Relaxed structures: In5AlP4As2

In In5AlP4As2, one P atom in 16 (site 3 of 4) was replaced by Ge, Se or Te. All runs used one cell of 48 atoms, in which the atoms and the lattice relaxed.

In5AlP4As2 (Pm), relaxed in r2SCAN:
{"group": "Pm", "cell": {"a": 5.898, "b": 4.171, "c": 12.502, "beta": 90.01}, "sites": [["Al", "1a", 0.0136, 0, 0.3321], ["As", "1b", 0.7432, 0.5, 0.6658], ["As", "1b", 0.7837, 0.5, 0.3313], ["In", "1a", 0.0089, 0, 0.6628], ["In", "1a", 0.9942, 0, 0.0047], ["In", "1b", 0.4924, 0.5, 0.8384], ["In", "1b", 0.4957, 0.5, 0.492], ["In", "1b", 0.496, 0.5, 0.1699], ["P", "1a", 0.2421, 0, 0.1749], ["P", "1a", 0.243, 0, 0.8361], ["P", "1a", 0.2431, 0, 0.4888], ["P", "1b", 0.7443, 0.5, 0.0033]]}

In5AlP4As2 (Pm), relaxed in PBEsol:
{"group": "Pm", "cell": {"a": 5.873, "b": 4.156, "c": 12.451, "beta": 90.01}, "sites": [["Al", "1a", 0.0137, 0, 0.332], ["As", "1b", 0.7432, 0.5, 0.6659], ["As", "1b", 0.7831, 0.5, 0.3311], ["In", "1a", 0.0093, 0, 0.6629], ["In", "1a", 0.994, 0, 0.0046], ["In", "1b", 0.4922, 0.5, 0.8387], ["In", "1b", 0.4954, 0.5, 0.4921], ["In", "1b", 0.4956, 0.5, 0.1695], ["P", "1a", 0.2425, 0, 0.1743], ["P", "1a", 0.243, 0, 0.8362], ["P", "1a", 0.2435, 0, 0.4892], ["P", "1b", 0.7446, 0.5, 0.0033]]}

In5AlP4As2 (Pm), relaxed in HSE06:
{"group": "Pm", "cell": {"a": 5.897, "b": 4.171, "c": 12.493, "beta": 90.01}, "sites": [["Al", "1a", 0.0141, 0, 0.3321], ["As", "1b", 0.7434, 0.5, 0.6659], ["As", "1b", 0.7829, 0.5, 0.3312], ["In", "1a", 0.0089, 0, 0.6629], ["In", "1a", 0.9939, 0, 0.0047], ["In", "1b", 0.4921, 0.5, 0.8385], ["In", "1b", 0.4955, 0.5, 0.4922], ["In", "1b", 0.4959, 0.5, 0.1696], ["P", "1a", 0.2424, 0, 0.1746], ["P", "1a", 0.2431, 0, 0.8362], ["P", "1a", 0.2434, 0, 0.4891], ["P", "1b", 0.7443, 0.5, 0.0032]]}

Ge substituting for P (site 3 of 4) in In5AlP4As2 (Pm), 1 in 16, relaxed in r2SCAN:
48
Lattice="5.9398 8.333 0.0005 5.9398 -8.333 0.0005 5.9387 0 -12.4878" pbc="T T T"
In 11.873 -4.159 -12.424
P 7.448 -2.084 -12.445
P 13.388 -2.083 -12.444
In 5.933 -0.007 -12.425
In 11.913 0.001 -12.427
Ge 7.446 2.083 -12.445
P 13.4 2.083 -12.446
In 11.913 4.166 -12.427
In 8.915 -2.061 -10.361
In 14.855 -2.105 -10.36
In 8.979 2.083 -10.37
In 14.882 2.083 -10.365
P 10.411 -4.143 -10.29
P 10.468 -0.011 -10.285
P 16.351 -0.023 -10.29
P 10.468 4.177 -10.285
As 7.229 2.083 -8.356
As 13.166 2.083 -8.351
Al 11.794 -4.173 -8.345
As 7.227 -2.066 -8.335
As 13.166 -2.1 -8.335
Al 5.854 0.006 -8.345
Al 11.819 -0.013 -8.33
Al 11.819 4.179 -8.33
P 10.437 -4.172 -6.383
P 4.497 0.005 -6.383
P 10.44 0.004 -6.383
In 8.939 2.083 -6.354
P 10.44 4.162 -6.383
In 8.936 -6.25 -6.346
In 8.949 -2.083 -6.346
In 8.949 6.249 -6.346
As 7.47 -6.25 -4.174
In 5.874 -4.177 -4.201
As 7.467 -2.106 -4.187
In 5.904 -0.014 -4.224
In 11.814 0.011 -4.2
As 7.464 2.083 -4.182
In 5.904 4.181 -4.224
As 7.467 6.272 -4.187
P 4.465 -4.143 -2.055
P 4.525 -0.01 -2.065
P 10.405 -0.023 -2.054
P 4.525 4.177 -2.065
In 2.991 -2.058 -2.02
In 8.931 -2.108 -2.019
In 3.051 2.083 -2.016
In 8.957 2.083 -2.02

Ge substituting for P (site 3 of 4) in In5AlP4As2 (Pm), 1 in 16, relaxed in PBEsol:
48
Lattice="5.9166 8.3004 0.0004 5.9166 -8.3004 0.0004 5.9157 0 -12.4335" pbc="T T T"
In 11.826 -4.14 -12.371
P 7.417 -2.075 -12.39
P 13.333 -2.075 -12.39
In 5.909 -0.011 -12.371
In 11.869 0.001 -12.375
Ge 7.414 2.075 -12.389
P 13.346 2.075 -12.392
In 11.869 4.149 -12.375
P 10.366 -4.125 -10.253
In 8.88 -2.052 -10.318
In 14.797 -2.098 -10.318
P 16.283 -0.025 -10.252
In 8.952 2.075 -10.327
In 14.828 2.075 -10.325
P 10.426 -0.012 -10.247
P 10.426 4.162 -10.247
Al 11.746 -4.159 -8.31
As 7.201 -2.056 -8.298
As 13.118 -2.094 -8.298
Al 5.829 0.008 -8.311
Al 11.773 -0.014 -8.294
As 7.206 2.075 -8.326
As 13.118 2.075 -8.32
Al 11.773 4.164 -8.294
P 10.394 -4.157 -6.35
P 4.477 0.007 -6.351
P 10.397 0.006 -6.35
P 10.397 4.144 -6.35
In 8.899 -6.225 -6.319
In 8.919 -2.074 -6.319
In 8.903 2.075 -6.327
In 8.919 6.225 -6.319
As 7.443 -6.225 -4.151
In 5.847 -4.163 -4.18
As 7.439 -2.1 -4.169
In 5.88 -0.015 -4.205
In 11.764 0.013 -4.18
As 7.435 2.075 -4.161
In 5.88 4.166 -4.205
As 7.439 6.25 -4.169
P 4.508 -0.011 -2.056
P 4.508 4.161 -2.056
P 4.447 -4.125 -2.043
In 8.895 -2.101 -2.008
In 2.979 -2.049 -2.008
P 10.364 -0.025 -2.043
In 3.043 2.075 -2.003
In 8.924 2.075 -2.007

Ge substituting for P (site 3 of 4) in In5AlP4As2 (Pm), 1 in 16, relaxed in HSE06:
48
Lattice="5.9187 8.3571 0.0005 5.9187 -8.3571 0.0005 5.9177 0 -12.4938" pbc="T T T"
P 7.423 -2.101 -12.454
P 13.341 -2.077 -12.453
Ge 7.414 2.089 -12.454
P 13.353 2.089 -12.454
In 11.84 -4.156 -12.432
In 5.921 -0.022 -12.432
In 11.875 0.008 -12.434
In 11.875 4.171 -12.434
In 8.886 -2.07 -10.37
In 14.805 -2.108 -10.37
In 8.949 2.089 -10.368
In 14.83 2.089 -10.376
P 10.373 -4.158 -10.301
P 10.425 -0.012 -10.296
P 16.292 -0.021 -10.3
P 10.425 4.191 -10.296
As 7.203 2.089 -8.356
As 13.122 2.089 -8.359
Al 11.746 -4.183 -8.349
As 7.204 -2.075 -8.342
As 13.123 -2.104 -8.341
Al 5.828 0.004 -8.349
Al 11.771 -0.01 -8.334
Al 11.771 4.189 -8.334
In 8.904 -6.268 -6.352
P 10.395 -4.183 -6.381
P 4.477 0.004 -6.381
P 10.398 0.003 -6.382
P 10.398 4.175 -6.382
In 8.916 -2.089 -6.346
In 8.908 2.089 -6.348
In 8.916 6.267 -6.346
As 7.441 -6.268 -4.179
In 5.856 -4.187 -4.202
As 7.438 -2.108 -4.185
In 5.883 -0.011 -4.224
In 11.775 0.009 -4.201
As 7.437 2.089 -4.177
In 5.883 4.19 -4.224
As 7.438 6.287 -4.185
P 4.451 -4.158 -2.056
P 4.505 -0.011 -2.063
P 10.37 -0.02 -2.055
P 4.505 4.189 -2.063
In 2.988 -2.068 -2.02
In 8.907 -2.111 -2.019
In 3.046 2.089 -2.027
In 8.93 2.089 -2.016

Se substituting for P (site 3 of 4) in In5AlP4As2 (Pm), 1 in 16, relaxed in r2SCAN:
48
Lattice="5.9329 8.3704 -0.0074 5.9329 -8.3704 -0.0074 5.9484 0 -12.5351" pbc="T T T"
In 11.815 -4.051 -12.48
P 7.482 -2.106 -12.496
P 13.415 -2.079 -12.503
In 11.926 0.009 -12.481
Se 7.465 2.093 -12.502
P 13.404 2.093 -12.505
In 11.926 4.177 -12.481
In 11.815 8.236 -12.48
In 8.924 -2.089 -10.386
In 14.857 -2.096 -10.393
P 10.457 -0.021 -10.351
In 14.86 2.093 -10.412
P 10.457 4.206 -10.351
P 10.427 -4.184 -10.332
P 16.36 -0.002 -10.339
In 9.028 2.093 -10.276
Al 11.795 -4.177 -8.373
As 7.222 -2.093 -8.374
As 13.154 -2.092 -8.381
Al 5.862 -0.008 -8.366
Al 11.797 0 -8.372
As 7.215 2.093 -8.377
As 13.154 2.093 -8.394
Al 11.797 4.185 -8.372
In 8.937 -6.278 -6.38
P 10.432 -4.191 -6.422
In 8.95 -2.093 -6.375
P 4.499 0.005 -6.414
P 10.43 0.004 -6.422
In 8.937 2.093 -6.36
P 10.43 4.181 -6.422
In 8.95 6.279 -6.375
As 7.442 -6.278 -4.213
In 5.885 -4.172 -4.241
As 7.463 -2.092 -4.211
In 5.892 -0.004 -4.243
In 11.818 -0.013 -4.249
As 7.455 2.093 -4.195
In 5.892 4.189 -4.243
As 7.463 6.278 -4.211
In 3.118 2.093 -2.156
P 4.479 -4.184 -2.079
In 8.937 -2.095 -2.051
P 4.511 -0.024 -2.061
P 10.412 -0.001 -2.086
P 4.511 4.209 -2.061
In 3.004 -2.09 -2.044
In 8.94 2.093 -2.034

Se substituting for P (site 3 of 4) in In5AlP4As2 (Pm), 1 in 16, relaxed in PBEsol:
48
Lattice="5.9054 8.352 -0.0001 5.9054 -8.352 -0.0001 5.9056 0 -12.4735" pbc="T T T"
In 11.752 -4.043 -12.415
P 7.432 -2.104 -12.431
P 13.337 -2.072 -12.431
In 11.859 0.009 -12.415
Se 7.41 2.088 -12.438
P 13.323 2.088 -12.433
In 11.859 4.167 -12.415
In 11.752 8.219 -12.415
In 14.781 2.088 -10.355
P 10.364 -4.176 -10.278
In 8.874 -2.086 -10.334
In 14.779 -2.09 -10.334
P 10.395 -0.023 -10.298
P 16.27 0 -10.278
P 10.395 4.199 -10.298
In 8.974 2.088 -10.229
Al 11.732 -4.167 -8.323
As 7.181 -2.09 -8.328
As 13.086 -2.086 -8.329
Al 5.826 -0.009 -8.323
Al 11.734 0.001 -8.323
As 7.172 2.088 -8.331
As 13.086 2.088 -8.342
Al 11.734 4.175 -8.323
P 10.371 -4.182 -6.373
P 4.466 0.006 -6.373
P 10.37 0.005 -6.374
P 10.37 4.171 -6.374
In 8.888 -6.264 -6.342
In 8.903 -2.089 -6.338
In 8.888 2.088 -6.324
In 8.903 6.265 -6.338
As 7.398 -6.264 -4.183
In 5.852 -4.162 -4.216
As 7.421 -2.087 -4.181
In 5.859 -0.002 -4.217
In 11.758 -0.014 -4.216
As 7.414 2.088 -4.165
In 5.859 4.178 -4.217
As 7.421 6.263 -4.181
P 4.453 -4.176 -2.063
P 10.358 0 -2.063
In 3.099 2.088 -2.142
In 2.988 -2.086 -2.032
In 8.894 -2.09 -2.032
P 4.486 -0.025 -2.043
In 8.897 2.088 -2.013
P 4.486 4.201 -2.043

Se substituting for P (site 3 of 4) in In5AlP4As2 (Pm), 1 in 16, relaxed in HSE06:
48
Lattice="5.9229 8.3703 0.0016 5.9229 -8.3703 0.0016 5.9195 0 -12.5439" pbc="T T T"
In 11.778 -4.054 -12.482
P 7.454 -2.106 -12.501
P 13.377 -2.079 -12.499
In 11.888 0.009 -12.483
Se 7.439 2.093 -12.506
P 13.366 2.093 -12.5
In 11.888 4.176 -12.483
In 11.778 8.239 -12.482
In 8.892 -2.09 -10.391
In 14.815 -2.096 -10.389
In 14.819 2.093 -10.407
P 10.393 -4.184 -10.329
P 10.423 -0.021 -10.349
P 16.316 -0.001 -10.328
In 8.997 2.093 -10.281
P 10.423 4.207 -10.349
Al 11.757 -4.177 -8.367
As 7.201 -2.093 -8.373
As 13.124 -2.092 -8.372
Al 5.834 -0.008 -8.369
Al 11.761 0 -8.368
As 7.193 2.093 -8.376
As 13.123 2.093 -8.386
Al 11.761 4.185 -8.368
In 8.91 -6.278 -6.379
P 10.402 -4.19 -6.41
In 8.923 -2.093 -6.373
P 4.479 0.005 -6.412
P 10.4 0.004 -6.413
In 8.91 2.093 -6.358
P 10.4 4.181 -6.413
In 8.923 6.279 -6.373
As 7.426 -6.278 -4.206
In 5.867 -4.173 -4.241
As 7.444 -2.093 -4.203
In 5.875 -0.003 -4.242
In 11.79 -0.012 -4.239
As 7.439 2.093 -4.187
In 5.875 4.189 -4.242
As 7.444 6.278 -4.203
In 3.11 2.093 -2.157
P 4.47 -4.184 -2.073
P 4.503 -0.024 -2.055
P 10.393 -0.002 -2.071
P 4.503 4.209 -2.055
In 2.996 -2.09 -2.045
In 8.919 -2.095 -2.043
In 8.924 2.093 -2.025

Te substituting for P (site 3 of 4) in In5AlP4As2 (Pm), 1 in 16, relaxed in r2SCAN:
48
Lattice="5.9469 8.3925 -0.0031 5.9469 -8.3925 -0.0031 5.9534 0 -12.5707" pbc="T T T"
In 11.753 -3.955 -12.509
P 7.488 -2.139 -12.528
P 13.435 -2.057 -12.531
In 11.942 0.027 -12.512
Te 7.469 2.098 -12.545
P 13.43 2.098 -12.534
In 11.942 4.169 -12.512
In 11.753 8.151 -12.509
In 8.923 -2.084 -10.404
In 14.87 -2.112 -10.407
P 10.495 -0.034 -10.361
In 14.886 2.098 -10.434
P 10.495 4.231 -10.361
P 10.424 -4.183 -10.337
P 16.371 -0.013 -10.341
In 9.106 2.098 -10.196
Al 11.815 -4.19 -8.387
As 7.235 -2.088 -8.38
As 13.182 -2.108 -8.384
Al 5.868 -0.006 -8.384
Al 11.831 -0.011 -8.381
As 7.223 2.098 -8.362
As 13.174 2.098 -8.42
Al 11.831 4.207 -8.381
In 8.957 -6.294 -6.422
P 10.456 -4.201 -6.433
In 8.978 -2.099 -6.39
P 4.509 0.005 -6.43
P 10.455 0.003 -6.431
In 8.958 2.098 -6.351
P 10.455 4.193 -6.431
In 8.978 6.296 -6.39
As 7.455 -6.294 -4.259
In 5.892 -4.187 -4.251
In 5.92 -0.015 -4.267
In 11.839 -0.009 -4.254
In 5.92 4.211 -4.267
As 7.478 -2.113 -4.23
As 7.468 2.098 -4.192
As 7.478 6.309 -4.23
In 3.202 2.098 -2.281
P 4.465 -4.18 -2.096
In 2.991 -2.082 -2.059
In 8.938 -2.114 -2.062
P 4.546 -0.04 -2.081
P 10.412 -0.016 -2.099
P 4.546 4.236 -2.081
In 8.961 2.098 -2.034

Te substituting for P (site 3 of 4) in In5AlP4As2 (Pm), 1 in 16, relaxed in PBEsol:
48
Lattice="5.9183 8.359 -0.0021 5.9183 -8.359 -0.0021 5.9227 0 -12.525" pbc="T T T"
In 11.698 -3.944 -12.464
P 7.45 -2.131 -12.482
P 13.368 -2.048 -12.484
In 11.883 0.026 -12.468
Te 7.433 2.09 -12.498
P 13.363 2.09 -12.487
In 11.883 4.153 -12.468
In 11.698 8.124 -12.464
In 8.876 -2.076 -10.367
In 14.794 -2.104 -10.369
In 14.816 2.09 -10.402
P 10.369 -4.165 -10.304
P 10.442 -0.038 -10.329
P 16.287 -0.015 -10.306
P 10.442 4.218 -10.329
In 9.064 2.09 -10.165
Al 11.757 -4.173 -8.356
Al 5.839 -0.007 -8.354
As 13.114 2.09 -8.392
As 7.202 -2.08 -8.347
As 13.121 -2.099 -8.349
Al 11.773 -0.01 -8.35
As 7.191 2.09 -8.334
Al 11.773 4.189 -8.35
In 8.909 -6.269 -6.395
P 10.402 -4.188 -6.403
In 8.94 -2.091 -6.367
P 4.484 0.009 -6.401
P 10.402 0.007 -6.401
P 10.402 4.173 -6.401
In 8.94 6.271 -6.367
In 8.911 2.09 -6.327
As 7.415 -6.269 -4.24
In 5.86 -4.168 -4.233
As 7.443 -2.103 -4.217
In 5.888 -0.015 -4.249
In 11.778 -0.012 -4.235
As 7.432 2.09 -4.172
In 5.888 4.194 -4.249
As 7.443 6.283 -4.217
In 3.186 2.09 -2.266
P 4.442 -4.162 -2.087
In 2.973 -2.074 -2.051
In 8.892 -2.106 -2.053
P 4.525 -0.043 -2.071
P 10.361 -0.017 -2.089
P 4.525 4.222 -2.071
In 8.918 2.09 -2.021

Te substituting for P (site 3 of 4) in In5AlP4As2 (Pm), 1 in 16, relaxed in HSE06:
48
Lattice="5.9337 8.3935 -0.0007 5.9337 -8.3935 -0.0007 5.9351 0 -12.5853" pbc="T T T"
Te 7.454 2.098 -12.556
In 11.726 -3.958 -12.521
P 7.472 -2.139 -12.543
P 13.406 -2.058 -12.543
In 11.912 0.025 -12.526
P 13.397 2.098 -12.545
In 11.912 4.172 -12.526
In 11.726 8.155 -12.521
In 8.899 -2.085 -10.416
In 14.832 -2.112 -10.417
P 10.464 -0.033 -10.37
In 14.847 2.098 -10.445
P 10.464 4.23 -10.37
P 10.395 -4.184 -10.347
P 16.328 -0.013 -10.348
In 9.08 2.098 -10.207
Al 11.781 -4.19 -8.394
As 7.218 -2.089 -8.391
As 13.152 -2.107 -8.391
Al 5.847 -0.007 -8.393
Al 11.796 -0.009 -8.388
As 7.207 2.098 -8.37
As 13.146 2.098 -8.425
Al 11.796 4.206 -8.388
In 8.934 -6.295 -6.426
P 10.426 -4.202 -6.437
In 8.952 -2.1 -6.396
P 4.492 0.005 -6.436
P 10.425 0.004 -6.436
In 8.935 2.098 -6.357
P 10.425 4.193 -6.436
In 8.952 6.296 -6.396
As 7.439 -6.295 -4.26
In 5.876 -4.188 -4.256
In 5.904 -0.013 -4.27
In 11.81 -0.009 -4.256
In 5.904 4.21 -4.27
As 7.461 -2.112 -4.231
As 7.455 2.098 -4.193
As 7.461 6.309 -4.231
In 3.193 2.098 -2.28
P 4.457 -4.181 -2.095
In 2.987 -2.084 -2.061
In 8.921 -2.113 -2.062
P 4.535 -0.038 -2.081
P 10.391 -0.016 -2.095
P 4.535 4.235 -2.081
In 8.942 2.098 -2.031
